Relaxed structures: BaZrS3

The amount of Bi in BaZrS3 was varied, by putting it in place of one Zr atom in cells of 40 and 20 atoms. In each cell the atoms and the lattice relaxed.

Bi substituting for Zr in BaZrS3 (Pnma), 12.5% Bi, relaxed in r2SCAN (VASP):
40
Lattice="-7.1745 -0.0179 -7.0641 7.1757 0.0272 -7.0654 -0.0314 -10.0656 0.0068" pbc="T T T"
S 0.107 -2.592 -11.226
Ba -3.274 -7.543 -10.68
Zr -0.015 -5.026 -10.594
Bi 0.001 0.007 -10.597
Ba 3.244 -2.508 -10.507
S -0.136 -7.46 -9.962
S -2.078 -4.64 -9.085
S -2.19 -0.452 -9.114
S 1.522 -4.647 -8.565
S 1.499 -0.462 -8.415
S -3.585 -7.549 -7.528
S 3.449 -7.53 -7.511
Ba 6.828 -2.482 -7.251
Zr -3.603 -5.039 -7.061
Zr 3.572 -5.017 -7.062
Ba -0.42 -2.567 -7.076
Zr -3.587 -0.007 -7.064
Zr 3.588 0.016 -7.065
Ba -6.785 -7.512 -7.046
Ba 0.317 -7.552 -6.873
S -3.621 -2.529 -6.594
S 3.696 -2.503 -6.612
S 5.646 -9.571 -5.708
S -1.527 -9.777 -5.576
S 5.623 -5.387 -5.558
S -1.546 -5.336 -5.55
S 2.067 -9.759 -4.985
S -5.015 -9.627 -5.008
S -5.127 -5.439 -5.037
S 2.042 -5.323 -5.032
S 0.009 -2.518 -3.919
Ba -3.222 -7.509 -3.571
Zr -0.015 -5.03 -3.529
Ba 3.191 -2.551 -3.487
Zr 0 0.002 -3.532
S -0.04 -7.543 -3.139
S -2.097 -0.302 -2.072
S -2.073 -4.738 -2.026
S 1.515 -4.725 -1.508
S 1.497 -0.284 -1.482

Bi substituting for Zr in BaZrS3 (Pnma), 12.5% Bi, relaxed in PBEsol (VASP):
40
Lattice="-7.1262 -0.0196 -6.9535 7.1257 0.0316 -6.953 -0.0358 -9.9511 0.0086" pbc="T T T"
S 0.129 -2.565 -11.091
Ba -3.212 -7.457 -10.532
Zr -0.018 -4.967 -10.426
Bi 0 0.009 -10.43
Ba 3.175 -2.477 -10.32
S -0.166 -7.368 -9.761
S -2.089 -4.568 -8.966
S -2.203 -0.474 -8.997
S 1.486 -4.582 -8.404
S 1.466 -0.486 -8.248
S -3.561 -7.464 -7.429
S 3.424 -7.442 -7.406
Ba 6.728 -2.445 -7.165
Ba -0.476 -2.54 -6.975
Zr -3.563 -0.007 -6.953
Zr 3.563 0.019 -6.953
Ba -6.686 -7.424 -6.923
Zr -3.581 -4.982 -6.949
Zr 3.545 -4.957 -6.949
Ba 0.362 -7.469 -6.732
S -3.601 -2.501 -6.469
S 3.666 -2.471 -6.492
S 5.624 -9.427 -5.65
S -1.507 -9.651 -5.506
S -1.517 -5.291 -5.486
S 5.603 -5.332 -5.494
S 2.065 -9.635 -4.883
S -4.959 -9.49 -4.901
S -5.073 -5.397 -4.932
S 2.048 -5.274 -4.926
S -0.001 -2.489 -3.871
Ba -3.147 -7.423 -3.525
Zr -0.018 -4.973 -3.472
Zr 0 0.003 -3.477
Ba 3.111 -2.522 -3.419
S -0.035 -7.457 -3.073
S -2.101 -0.31 -2.062
S -2.084 -4.671 -2.018
S 1.481 -4.654 -1.459
S 1.471 -0.294 -1.439

Bi substituting for Zr in BaZrS3 (Pnma), 25% Bi, relaxed in r2SCAN (VASP):
20
Lattice="-0.0012 0.01 7.0501 7.2274 0.0417 -0.0012 0.0581 10.1579 0.0144" pbc="T T T"
Zr 3.614 0.021 -0.001
Zr 3.643 5.1 0.007
Ba 0.454 2.608 0.129
S 3.7 7.625 0.454
S 5.772 0.407 1.285
S 5.718 4.771 1.499
S 2.118 4.745 2.042
S 2.273 0.398 2.116
S 0.108 7.533 2.978
Bi -0.001 0.005 3.525
Ba 4.038 2.637 3.468
Zr 0.028 5.084 3.532
Ba 3.247 7.572 3.595
S 7.176 2.676 4.085
S 5.012 9.811 4.947
S 5.166 5.464 5.021
S 1.567 5.438 5.564
S 1.513 9.803 5.779
S 3.585 2.585 6.609
Ba 6.831 7.601 6.934

Bi substituting for Zr in BaZrS3 (Pnma), 25% Bi, relaxed in PBEsol (VASP):
20
Lattice="-0.0028 0.0101 6.9266 7.1932 0.047 -0.0027 0.066 10.0389 0.0146" pbc="T T T"
Zr 3.597 0.023 -0.001
Zr 3.63 5.043 0.006
Ba 0.513 2.577 0.159
S 3.686 7.54 0.464
S 5.757 0.439 1.233
S 5.717 4.703 1.445
S 2.137 4.677 2.036
S 2.28 0.419 2.102
S 0.115 7.442 2.887
Ba 4.078 2.606 3.384
Bi -0.001 0.005 3.463
Zr 0.032 5.025 3.471
Ba 3.178 7.49 3.554
S 7.141 2.654 4.051
S 4.977 9.677 4.836
S 5.119 5.419 4.902
S 1.539 5.393 5.493
S 1.499 9.657 5.706
S 3.57 2.556 6.475
Ba 6.743 7.519 6.78
